Relaxed structures: GaBSb2

One point defect at a time was put into GaBSb2: B vacancy (site 1 of 2); Ga-on-Sb antisite (next to 4 B); Ga vacancy (site 2 of 2). The perfect cell has 32 atoms. Its lattice was held, and the atoms relaxed.

GaBSb2 (P3m1), relaxed in r2SCAN:
{"group": "P3m1", "cell": {"a": 3.997, "c": 13.408}, "sites": [["B", "1a", 0, 0, 0.2389], ["B", "1c", "2/3", "1/3", 0.0141], ["Ga", "1a", 0, 0, 0.7645], ["Ga", "1c", "2/3", "1/3", 0.4901], ["Sb", "1a", 0, 0, 0.4104], ["Sb", "1a", 0, 0, 0.9612], ["Sb", "1c", "2/3", "1/3", 0.186], ["Sb", "1c", "2/3", "1/3", 0.6848]]}

A neutral B vacancy (site 1 of 2) in GaBSb2 (P3m1), 32-atom cell, relaxed in r2SCAN:
{"group": "P3m1", "cell": {"a": 7.994, "c": 13.408}, "sites": [["B", "1a", 0, 0, 0.0205], ["B", "3d", 0.3356, 0.1678, 0.249], ["B", "3d", 0.5022, 0.0044, 0.0184], ["Ga", "1a", 0, 0, 0.4836], ["Ga", "1b", "1/3", "2/3", 0.7743], ["Ga", "3d", 0.0786, 0.5393, 0.4873], ["Ga", "3d", 0.3318, 0.1659, 0.7659], ["Sb", "1a", 0, 0, 0.193], ["Sb", "1a", 0, 0, 0.6814], ["Sb", "1b", "1/3", "2/3", 0.3015], ["Sb", "1b", "1/3", "2/3", 0.9702], ["Sb", "3d", 0.0034, 0.5017, 0.6857], ["Sb", "3d", 0.3311, 0.1655, 0.9637], ["Sb", "3d", 0.3497, 0.1748, 0.4206], ["Sb", "3d", 0.5136, 0.0272, 0.189]]}

A neutral B vacancy (site 1 of 2) in GaBSb2 (P3m1), 32-atom cell, relaxed in PBEsol:
{"group": "P3m1", "cell": {"a": 7.93, "c": 13.369}, "sites": [["B", "1c", "2/3", "1/3", 0.0219], ["B", "3d", 0.0022, 0.5011, 0.249], ["B", "3d", 0.1686, 0.3372, 0.0187], ["Ga", "1a", 0, 0, 0.7752], ["Ga", "1c", "2/3", "1/3", 0.481], ["Ga", "3d", 0.1222, 0.2443, 0.4856], ["Ga", "3d", 0.5009, 0.0018, 0.7677], ["Sb", "1a", 0, 0, 0.3004], ["Sb", "1a", 0, 0, 0.9712], ["Sb", "1c", "2/3", "1/3", 0.1946], ["Sb", "1c", "2/3", "1/3", 0.6792], ["Sb", "3d", 0.0223, 0.5111, 0.4206], ["Sb", "3d", 0.1652, 0.3303, 0.6837], ["Sb", "3d", 0.1807, 0.3613, 0.189], ["Sb", "3d", 0.5013, 0.0026, 0.9655]]}

A neutral Ga-on-Sb antisite (next to 4 B) in GaBSb2 (P3m1), 32-atom cell, relaxed in r2SCAN:
{"group": "P3m1", "cell": {"a": 7.994, "c": 13.408}, "sites": [["B", "1a", 0, 0, 0.0213], ["B", "1b", "1/3", "2/3", 0.2377], ["B", "3d", 0.3227, 0.1613, 0.2353], ["B", "3d", 0.5003, 0.0006, 0.0149], ["Ga", "1a", 0, 0, 0.1821], ["Ga", "1a", 0, 0, 0.4919], ["Ga", "1b", "1/3", "2/3", 0.7663], ["Ga", "3d", 0.3348, 0.1674, 0.7681], ["Ga", "3d", 0.5008, 0.0017, 0.4904], ["Sb", "1a", 0, 0, 0.6858], ["Sb", "1b", "1/3", "2/3", 0.4084], ["Sb", "1b", "1/3", "2/3", 0.9629], ["Sb", "3d", 0.33, 0.165, 0.9645], ["Sb", "3d", 0.3329, 0.1664, 0.4038], ["Sb", "3d", 0.5002, 0.0003, 0.6844], ["Sb", "3d", 0.5011, 0.0022, 0.1866]]}

A neutral Ga-on-Sb antisite (next to 4 B) in GaBSb2 (P3m1), 32-atom cell, relaxed in PBEsol:
{"group": "P3m1", "cell": {"a": 7.93, "c": 13.369}, "sites": [["B", "1a", 0, 0, 0.0212], ["B", "1b", "1/3", "2/3", 0.2366], ["B", "3d", 0.3221, 0.161, 0.2334], ["B", "3d", 0.5003, 0.0005, 0.0153], ["Ga", "1a", 0, 0, 0.1825], ["Ga", "1a", 0, 0, 0.4922], ["Ga", "1b", "1/3", "2/3", 0.768], ["Ga", "3d", 0.3353, 0.1676, 0.7701], ["Ga", "3d", 0.5013, 0.0025, 0.49], ["Sb", "1a", 0, 0, 0.6858], ["Sb", "1b", "1/3", "2/3", 0.4069], ["Sb", "1b", "1/3", "2/3", 0.9646], ["Sb", "3d", 0.3296, 0.1648, 0.9664], ["Sb", "3d", 0.3322, 0.1661, 0.4017], ["Sb", "3d", 0.5002, 0.0004, 0.6838], ["Sb", "3d", 0.5012, 0.0024, 0.1868]]}

A neutral Ga vacancy (site 2 of 2) in GaBSb2 (P3m1), 32-atom cell, relaxed in r2SCAN:
{"group": "P3m1", "cell": {"a": 7.994, "c": 13.408}, "sites": [["B", "1a", 0, 0, 0.0138], ["B", "1b", "1/3", "2/3", 0.2425], ["B", "3d", 0.0008, 0.5004, 0.016], ["B", "3d", 0.3324, 0.1662, 0.2427], ["Ga", "1b", "1/3", "2/3", 0.7628], ["Ga", "3d", 0.3131, 0.1566, 0.7647], ["Ga", "3d", 0.5062, 0.0124, 0.4872], ["Sb", "1a", 0, 0, 0.1838], ["Sb", "1a", 0, 0, 0.6593], ["Sb", "1b", "1/3", "2/3", 0.4137], ["Sb", "1b", "1/3", "2/3", 0.9613], ["Sb", "3d", 0.2886, 0.1443, 0.4123], ["Sb", "3d", 0.333, 0.1665, 0.9617], ["Sb", "3d", 0.5001, 0.0002, 0.1888], ["Sb", "3d", 0.5031, 0.0061, 0.6841]]}

A neutral Ga vacancy (site 2 of 2) in GaBSb2 (P3m1), 32-atom cell, relaxed in PBEsol:
{"group": "P3m1", "cell": {"a": 7.93, "c": 13.369}, "sites": [["B", "1a", 0, 0, 0.014], ["B", "1b", "1/3", "2/3", 0.2425], ["B", "3d", 0.0007, 0.5004, 0.0165], ["B", "3d", 0.3311, 0.1656, 0.2422], ["Ga", "1b", "1/3", "2/3", 0.7634], ["Ga", "3d", 0.3081, 0.154, 0.7656], ["Ga", "3d", 0.5091, 0.0182, 0.4866], ["Sb", "1a", 0, 0, 0.1836], ["Sb", "1a", 0, 0, 0.6529], ["Sb", "1b", "1/3", "2/3", 0.4136], ["Sb", "1b", "1/3", "2/3", 0.9625], ["Sb", "3d", 0.2798, 0.1399, 0.412], ["Sb", "3d", 0.3326, 0.1663, 0.9629], ["Sb", "3d", 0.5003, 0.0006, 0.1896], ["Sb", "3d", 0.5042, 0.0084, 0.6837]]}
